Sn2Ge5Se7 (C2/m)

The starting structure is that of GeSe (Fm-3m), with 2/7 of the Ge replaced by Sn in one ordered arrangement.

Method
The geometry is from PBEsol (GPAW, 550 eV cutoff) under symmetry constraints. Values from the machine-learned potential SevenNet-l3i5 follow a separate relaxation.

Computing times, on virtual CPUs of a shared server
Method | k-points | One run
PBEsol (GPAW) | 6×6×3 | 4.4 min on 8 CPUs
SevenNet-l3i5 | n/a | under 1 s on 1 CPU
One run is the wall time to compute the 14-atom cell from scratch, at fixed geometry with those k-points, plus any analysis of its bands, orbitals and charges, which differs between methods.

A machine-learned potential finds that this structure, once disturbed, distorts and gains at least 17 meV per atom.

Properties
Property | Method and value
Formation energy (eV/atom) | PBEsol gives −0.292, SevenNet-l3i5 gives −0.270
Volume per atom (Å³) | PBEsol gives 22.89, SevenNet-l3i5 gives 24.39
Bulk modulus (GPa) | SevenNet-l3i5 gives 54

It has no band gap in PBEsol.

Stability
At 0 K, SevenNet-l3i5 finds it unstable, with imaginary vibration at the zone centre (down to 73i cm⁻¹).

Structure
The crystal is monoclinic (C2/m). Its primitive cell in POSCAR format:
Sn2Ge5Se7
1.0
0 -4.0101 0
3.3262 2.005 8.0759
-9.8963 0 -0.0001
Ge Se Sn
5 7 2
Direct
0.7114 0.4228 0.6459
0 0 0.5
0.2886 0.5772 0.3541
0.8534 0.7069 0.0702
0.1466 0.2931 0.9298
0.5747 0.1495 0.7106
0.8521 0.7042 0.5513
0.1479 0.2958 0.4487
0.4253 0.8505 0.2894
0.7157 0.4315 0.1338
0 0 0
0.2843 0.5685 0.8662
0.5731 0.1462 0.2204
0.4269 0.8538 0.7796

Sn has 6 Se at 2.88 to 2.93 Å; Ge has 6 Se at 2.70 to 2.94 Å.